Relaxed structures: Si2N2O

Biaxial strain was applied to Si2N2O in the (010) plane. Positive strain is tensile. The atoms and the rest of the lattice relaxed, so that the only stress is the imposed one.

Si2N2O (Cmc21), -1% biaxial strain in the (010) plane, relaxed in PBEsol:
{"group": "Cmc2_1", "cell": {"a": 8.832, "b": 5.542, "c": 4.816}, "sites": [["N", "8b", 0.216, 0.1247, 0.6194], ["O", "4a", 0, 0.2172, 0.2114], ["Si", "8b", 0.1765, 0.1511, 0.2713]]}

Si2N2O (Cmc21), -2% biaxial strain in the (010) plane, relaxed in PBEsol:
{"group": "Cmc2_1", "cell": {"a": 8.743, "b": 5.564, "c": 4.768}, "sites": [["N", "8b", 0.2136, 0.1256, 0.6228], ["O", "4a", 0, 0.2226, 0.2044], ["Si", "8b", 0.1764, 0.1513, 0.2714]]}

Si2N2O (Cmc21), -3% biaxial strain in the (010) plane, relaxed in PBEsol:
{"group": "Cmc2_1", "cell": {"a": 8.653, "b": 5.586, "c": 4.719}, "sites": [["N", "8b", 0.211, 0.1265, 0.6262], ["O", "4a", 0, 0.2278, 0.1974], ["Si", "8b", 0.1762, 0.1515, 0.2714]]}

Si2N2O (Cmc21), -3% biaxial strain in the (010) plane, other dimensions held, relaxed in PBEsol:
{"group": "Cmc2_1", "cell": {"a": 8.653, "b": 5.518, "c": 4.719}, "sites": [["N", "8b", 0.2081, 0.1274, 0.6267], ["O", "4a", 0, 0.2365, 0.196], ["Si", "8b", 0.175, 0.1538, 0.2716]]}
